Computed properties of Au2ZnSiS2Se2 (C2)

This crystal was built from Cu2ZnSiS2Se2 (C2) by replacing Cu by Au.

How was it computed?
The geometry is from HSE06 (our DFT code, 420 eV cutoff) under symmetry constraints. Values from r2SCAN (our DFT code) and r2SCAN+SOC (our DFT code) follow a separate relaxation.

Computing times, on virtual CPUs of a shared AMD EPYC server
Method | k-points | One run
HSE06 (our DFT code) | 4×4×4 | 88 s on 2 CPUs
r2SCAN (our DFT code) | 6×6×6 | 2.1 min on 1 CPU
r2SCAN+SOC (our DFT code) | 6×6×6 | 2.4 min on 2 CPUs
DD-RSH-CAM (our DFT code) | 3×3×3 | 1.7 min on 1 CPU
One run is the wall time to compute the 8-atom cell from scratch, at fixed geometry with those k-points, plus any analysis of its bands, orbitals and charges, which differs between methods. One run of DD-RSH-CAM (our DFT code) leaves out the run for its permittivity. Semilocal runs correct the energies, forces and stresses of HSE06 (our DFT code) for a coarse k-mesh, and a single run's time leaves them out.

The cell's proportions changed by 23% as it relaxed. The formation energy's elemental references include the S8 molecule.

What does the calculation predict?
Property | HSE06 | r2SCAN | r2SCAN+SOC
Band gap (eV) | 1.51 | 1.02 | 0.91
Formation energy (eV/atom) | −0.369 | −0.363 | −0.354
Volume per atom (Å³) | 22.57 | 22.32 | 22.27
Harmonic-mean electron mass (m_e) | n/a | 0.228 | n/a
Harmonic-mean hole mass (m_e) | n/a | 0.78 | n/a
Highest TO phonon at Γ (cm⁻¹) | 468 | 456 | n/a

In HSE06 the gap is indirect. Local-orbital PBEsol in the program CP2K disagrees on the band gap, giving 0.51 eV.

What is known of its stability?
At 0 K, HSE06 finds no imaginary vibration at the zone centre.

Where are the atoms?
The crystal is monoclinic (C2). Its primitive cell in POSCAR format:
Au2ZnSiS2Se2
1.0
6.5525 -2.5909 0.3996
6.5525 2.5909 0.3996
-2.2604 0 5.1793
Si S Au Zn Se
1 2 2 1 2
Direct
0.0154 0.9846 0.5
0.8847 0.3144 0.3411
0.6856 0.1153 0.6589
0.2501 0.2957 0.3893
0.7043 0.7499 0.6107
0.5029 0.4971 0
0.3397 0.8914 0.8404
0.1086 0.6603 0.1596

Zn has 2 S at 2.41 and 2 Se at 2.48 Å; Si has 2 S at 2.18 and 2 Se at 2.27 Å; Au has 2 S at 2.41 to 2.43 and 1 Se at 2.62 Å.